Orthorhombic RbTl2CrO3 from first principles

The starting structure is that of KNa2GaO3 (Pnma), with Ga replaced by Cr, K replaced by Rb, and Na replaced by Tl.

VASP relaxed the atoms and the lattice in PBE+U, with PBE PAW potentials (O, Cr_pv, Rb_sv, Tl_d), a 520 eV cutoff, Gaussian smearing of 0.05 eV, U = 3.7 eV on Cr d and 3×3×2 k-points along the computed cell's own vectors. r2SCAN was run once at that geometry, with no U, from the same starting spins. Its potential for Cr has the 3p shell in the core. The spins are collinear and spin–orbit coupling is left out, so no moment has an orbital part. An atom's moment is the part within a sphere round it, so the atoms' moments needn't add up to the cell's. In a test, such moments on V to Ni lay typically 0.2 to 0.4 μB from measured ordered moments. In a test, a search of spin orders like the one below ended with antiparallel spins for three in four known antiferromagnets, and with parallel ones for seven in eight ferromagnets.

Computing times, on virtual CPUs of a shared Intel Xeon server
Method | k-points | Work | Runs | Total CPU time
PBE+U (VASP) | 3×3×2 | 1 cell of 28 atoms, relaxed | 7 | 6.5 h
r2SCAN (VASP) | 3×3×2 | 1 cell of 28 atoms, fixed geometry | 1 | 1.7 h
A total includes any relaxation, mostly from another method's geometry, and further runs for band edges, spin states, other properties or references, whose cells and meshes can differ.

A machine-learned potential finds that the relaxed structure, once disturbed, distorts and gains about 64 meV per atom or more. The atoms moved far, or the cell changed much in shape, as it relaxed. So its bonds may not be those of the starting structure. In a metal, r2SCAN tends to overstate moments. The PBE+U formation energy is against the pure elements, each relaxed by the same method but with no U on Cr. It includes the fitted corrections of Wang et al. (2021) that the Materials Project uses: −0.687 eV for each O and −1.999 eV for each Cr. In a test on known compounds, such values lay typically 0.05 eV per atom from measured enthalpies, and over 0.18 in one case of ten. It doesn't show whether the crystal is stable against other compounds.

The crystal is orthorhombic (Pnma). Its 28-atom cell in POSCAR format:
RbTl2CrO3
1.0
7.4547 0 0
0 7.1033 0
0 0 11.2079
O Cr Rb Tl
12 4 4 8
Direct
0.3544 0.25 0.6981
0 0.5 0
0 0 0
0.6845 0.25 0.0725
0.3155 0.75 0.9275
0.1845 0.25 0.4275
0.8155 0.75 0.5725
0.1456 0.75 0.1981
0.5 0 0.5
0.5 0.5 0.5
0.6456 0.75 0.3019
0.8544 0.25 0.8019
0.3728 0.25 0.5279
0.8728 0.25 0.9721
0.1272 0.75 0.0279
0.6272 0.75 0.4721
0.1547 0.75 0.4784
0.3453 0.25 0.9784
0.8453 0.25 0.5216
0.6547 0.75 0.0216
0.4297 0.4842 0.2655
0.0703 0.5158 0.7655
0.9297 0.4842 0.2345
0.4297 0.0158 0.2655
0.5703 0.5158 0.7345
0.5703 0.9842 0.7345
0.0703 0.9842 0.7655
0.9297 0.0158 0.2345

Spin moments in μB, in the same order of atoms:
PBE+U: −0.03 −0.02 −0.02 −0.08 −0.08 −0.08 −0.08 −0.03 −0.02 −0.02 −0.03 −0.03 2.90 2.90 2.90 2.90 0.00 0.00 0.00 0.00 0.01 0.01 0.01 0.01 0.01 0.01 0.01 0.01
r2SCAN: −0.02 −0.01 −0.01 −0.06 −0.06 −0.06 −0.06 −0.02 −0.01 −0.01 −0.02 −0.02 2.78 2.78 2.78 2.78 0.00 0.00 0.00 0.00 0.01 0.01 0.01 0.01 0.01 0.01 0.01 0.01

Property | Method and value
Net spin moment of the 28-atom cell | PBE+U gives 11.90 μB, r2SCAN gives 11.70 μB
Formation energy | PBE+U gives −1.308 eV/atom
Volume | PBE+U gives 21.20 Å³ per atom

In PBE+U the state given has parallel spins, and no gap or one of under 0.1 eV. Its spins started with sizes of 4 μB on Cr. The crystal was first relaxed from a start with parallel spins, and two other patterns of signs were then tried at that geometry. The first state is the one given. The nearest other had antiparallel spins that cancel, and lay within 1 meV per atom of Cr of it, above or below. So small a difference leaves the true order open. The relaxation kept the symmetry of the atoms and their starting spins. Any distortions of under 0.02 Å were then averaged out.